Relaxed structures: Cs3F2Cl

In Cs3F2Cl, every Cs atom was replaced by Li, Na or K. Each began in the structure of Cs3F2Cl, and the atoms and the lattice relaxed within its symmetry.

Cs3F2Cl (P-3m1), relaxed in HSE06 (VASP):
{"group": "P-3m1", "cell": {"a": 4.481, "c": 11.163}, "sites": [["Cl", "1b", 0, 0, 0.5], ["Cs", "1a", 0, 0, 0], ["Cs", "2d", "1/3", "2/3", 0.2995], ["F", "2d", "1/3", "2/3", 0.8502]]}

Cs3F2Cl (P-3m1), relaxed in PBEsol (VASP):
{"group": "P-3m1", "cell": {"a": 4.392, "c": 10.965}, "sites": [["Cl", "1b", 0, 0, 0.5], ["Cs", "1a", 0, 0, 0], ["Cs", "2d", "1/3", "2/3", 0.2984], ["F", "2d", "1/3", "2/3", 0.8505]]}

Cs3F2Cl (P-3m1), relaxed in MS1 (VASP):
{"group": "P-3m1", "cell": {"a": 4.504, "c": 11.231}, "sites": [["Cl", "1b", 0, 0, 0.5], ["Cs", "1a", 0, 0, 0], ["Cs", "2d", "1/3", "2/3", 0.2989], ["F", "2d", "1/3", "2/3", 0.8504]]}

Cs3F2Cl (P-3m1), relaxed in WC (SIESTA):
{"group": "P-3m1", "cell": {"a": 4.367, "c": 10.933}, "sites": [["Cl", "1b", 0, 0, 0.5], ["Cs", "1a", 0, 0, 0], ["Cs", "2d", "1/3", "2/3", 0.2984], ["F", "2d", "1/3", "2/3", 0.8505]]}

Li3F2Cl (P-3m1), relaxed in PBEsol (VASP):
{"group": "P-3m1", "cell": {"a": 3.139, "c": 7.544}, "sites": [["Cl", "1b", 0, 0, 0.5], ["F", "2d", "1/3", "2/3", 0.8542], ["Li", "1a", 0, 0, 0], ["Li", "2d", "1/3", "2/3", 0.2932]]}

Li3F2Cl (P-3m1), relaxed in r2SCAN (VASP):
{"group": "P-3m1", "cell": {"a": 3.138, "c": 7.504}, "sites": [["Cl", "1b", 0, 0, 0.5], ["F", "2d", "1/3", "2/3", 0.8548], ["Li", "1a", 0, 0, 0], ["Li", "2d", "1/3", "2/3", 0.293]]}

Li3F2Cl (P-3m1), relaxed in MS1 (VASP):
{"group": "P-3m1", "cell": {"a": 3.161, "c": 7.54}, "sites": [["Cl", "1b", 0, 0, 0.5], ["F", "2d", "1/3", "2/3", 0.8543], ["Li", "1a", 0, 0, 0], ["Li", "2d", "1/3", "2/3", 0.2943]]}

Li3F2Cl (P-3m1), relaxed in WC (SIESTA):
{"group": "P-3m1", "cell": {"a": 3.163, "c": 7.591}, "sites": [["Cl", "1b", 0, 0, 0.5], ["F", "2d", "1/3", "2/3", 0.8546], ["Li", "1a", 0, 0, 0], ["Li", "2d", "1/3", "2/3", 0.293]]}

Na3F2Cl (P-3m1), relaxed in PBEsol (VASP):
{"group": "P-3m1", "cell": {"a": 3.511, "c": 8.622}, "sites": [["Cl", "1b", 0, 0, 0.5], ["F", "2d", "1/3", "2/3", 0.8531], ["Na", "1a", 0, 0, 0], ["Na", "2d", "1/3", "2/3", 0.2955]]}

Na3F2Cl (P-3m1), relaxed in r2SCAN (VASP):
{"group": "P-3m1", "cell": {"a": 3.499, "c": 8.499}, "sites": [["Cl", "1b", 0, 0, 0.5], ["F", "2d", "1/3", "2/3", 0.8543], ["Na", "1a", 0, 0, 0], ["Na", "2d", "1/3", "2/3", 0.2936]]}

Na3F2Cl (P-3m1), relaxed in MS1 (VASP):
{"group": "P-3m1", "cell": {"a": 3.518, "c": 8.628}, "sites": [["Cl", "1b", 0, 0, 0.5], ["F", "2d", "1/3", "2/3", 0.8529], ["Na", "1a", 0, 0, 0], ["Na", "2d", "1/3", "2/3", 0.2963]]}

Na3F2Cl (P-3m1), relaxed in WC (SIESTA):
{"group": "P-3m1", "cell": {"a": 3.528, "c": 8.707}, "sites": [["Cl", "1b", 0, 0, 0.5], ["F", "2d", "1/3", "2/3", 0.853], ["Na", "1a", 0, 0, 0], ["Na", "2d", "1/3", "2/3", 0.2959]]}

K3F2Cl (P-3m1), relaxed in PBEsol (VASP):
{"group": "P-3m1", "cell": {"a": 3.951, "c": 9.816}, "sites": [["Cl", "1b", 0, 0, 0.5], ["F", "2d", "1/3", "2/3", 0.8514], ["K", "1a", 0, 0, 0], ["K", "2d", "1/3", "2/3", 0.2979]]}

K3F2Cl (P-3m1), relaxed in r2SCAN (VASP):
{"group": "P-3m1", "cell": {"a": 3.976, "c": 9.783}, "sites": [["Cl", "1b", 0, 0, 0.5], ["F", "2d", "1/3", "2/3", 0.8527], ["K", "1a", 0, 0, 0], ["K", "2d", "1/3", "2/3", 0.2957]]}

K3F2Cl (P-3m1), relaxed in MS1 (VASP):
{"group": "P-3m1", "cell": {"a": 4.024, "c": 9.953}, "sites": [["Cl", "1b", 0, 0, 0.5], ["F", "2d", "1/3", "2/3", 0.8516], ["K", "1a", 0, 0, 0], ["K", "2d", "1/3", "2/3", 0.2978]]}

K3F2Cl (P-3m1), relaxed in WC (SIESTA):
{"group": "P-3m1", "cell": {"a": 3.954, "c": 9.857}, "sites": [["Cl", "1b", 0, 0, 0.5], ["F", "2d", "1/3", "2/3", 0.8512], ["K", "1a", 0, 0, 0], ["K", "2d", "1/3", "2/3", 0.298]]}
